Monoclinic Pt4Zn3Ga3 from first principles

This crystal was derived from Pt4Zn3Ge3 (P2/m; itself made from Ni2In3 by substitution) by replacing Ge by Ga.

PBE: plane-wave DFT (VASP), gave the structure
PET-OMAD-S: machine-learned potential, relaxed for itself

Computing times, on virtual CPUs of a shared server
Method | k-points | One run
PBE (VASP) | 6×7×4 | 4.1 min on 2 CPUs
PET-OMAD-S | n/a | under 1 s on 1 CPU
One run is the wall time to compute the 10-atom cell from scratch, at fixed geometry with those k-points, plus any analysis of its bands, orbitals and charges, which differs between methods.

The density of states is a broadened average over interpolated bands, and can be 20% or more from the value at the Fermi level itself.

The crystal is monoclinic (P2/m). Its primitive cell in JSON:
{"lattice_angstrom": [[5.3005, 0.0, 0.006], [0.0, 4.2588, 0.0], [0.0075, 0.0, 7.4192]], "species": ["Zn", "Zn", "Zn", "Ga", "Ga", "Ga", "Pt", "Pt", "Pt", "Pt"], "fractional": [[0.6439, 0.5, 0.8447], [0.0, 0.0, 0.0], [0.3561, 0.5, 0.1553], [0.3615, 0.0, 0.6771], [0.6385, 0.0, 0.3229], [0.0, 0.5, 0.5], [0.157, 0.5, 0.8249], [0.8318, 0.0, 0.6581], [0.1682, 0.0, 0.3419], [0.843, 0.5, 0.1751]]}

At 0 K, PET-OMAD-S finds no imaginary vibration in a supercell of 40 atoms.

Formation energy (eV/atom): PBE gives −0.518, PET-OMAD-S gives −0.534
Volume per atom (Å³): PBE gives 16.75, PET-OMAD-S gives 15.99
Bulk modulus (GPa): PET-OMAD-S gives 143
Density of states at E_F (states/eV per atom): PBE gives 0.37

It has no band gap in PBE.